Relaxed structures: MoNbAl6

In MoNbAl6 at 8 GPa, every Mo atom was replaced by Ti or V. Each began in the structure of MoNbAl6, and the atoms and the lattice relaxed at 8 GPa within its symmetry.

MoNbAl6 (C2/m), at 8 GPa, relaxed in vdW-DF (SIESTA):
{"group": "C2/m", "cell": {"a": 9.225, "b": 3.832, "c": 7.506, "beta": 114.04}, "sites": [["Al", "4i", 0.0013, 0.5, 0.2449], ["Al", "4i", 0.2485, 0, 0.8759], ["Al", "4i", 0.2494, 0.5, 0.6261], ["Mo", "2a", 0, 0, 0], ["Nb", "2c", 0, 0, 0.5]]}

TiNbAl6 (C2/m), at 8 GPa, relaxed in PBEsol (VASP):
{"group": "C2/m", "cell": {"a": 9.204, "b": 3.745, "c": 7.494, "beta": 114.07}, "sites": [["Al", "4i", 0.001, 0.5, 0.7537], ["Al", "4i", 0.2489, 0.5, 0.1242], ["Al", "4i", 0.2495, 0, 0.3743], ["Nb", "2c", 0, 0, 0.5], ["Ti", "2a", 0, 0, 0]]}

TiNbAl6 (C2/m), at 8 GPa, relaxed in vdW-DF (SIESTA):
{"group": "C2/m", "cell": {"a": 9.354, "b": 3.8, "c": 7.608, "beta": 114.06}, "sites": [["Al", "4i", 0.0012, 0.5, 0.7536], ["Al", "4i", 0.2488, 0.5, 0.1244], ["Al", "4i", 0.2494, 0, 0.3744], ["Nb", "2c", 0, 0, 0.5], ["Ti", "2a", 0, 0, 0]]}

VNbAl6 (C2/m), at 8 GPa, relaxed in PBEsol (VASP):
{"group": "C2/m", "cell": {"a": 9.06, "b": 3.716, "c": 7.425, "beta": 114.21}, "sites": [["Al", "4i", 0.0009, 0.5, 0.2424], ["Al", "4i", 0.2487, 0, 0.3718], ["Al", "4i", 0.2493, 0.5, 0.1223], ["Nb", "2c", 0, 0, 0.5], ["V", "2a", 0, 0, 0]]}

VNbAl6 (C2/m), at 8 GPa, relaxed in vdW-DF (SIESTA):
{"group": "C2/m", "cell": {"a": 9.204, "b": 3.772, "c": 7.542, "beta": 114.21}, "sites": [["Al", "4i", 0.0004, 0.5, 0.2425], ["Al", "4i", 0.2486, 0, 0.372], ["Al", "4i", 0.2491, 0.5, 0.1225], ["Nb", "2c", 0, 0, 0.5], ["V", "2a", 0, 0, 0]]}
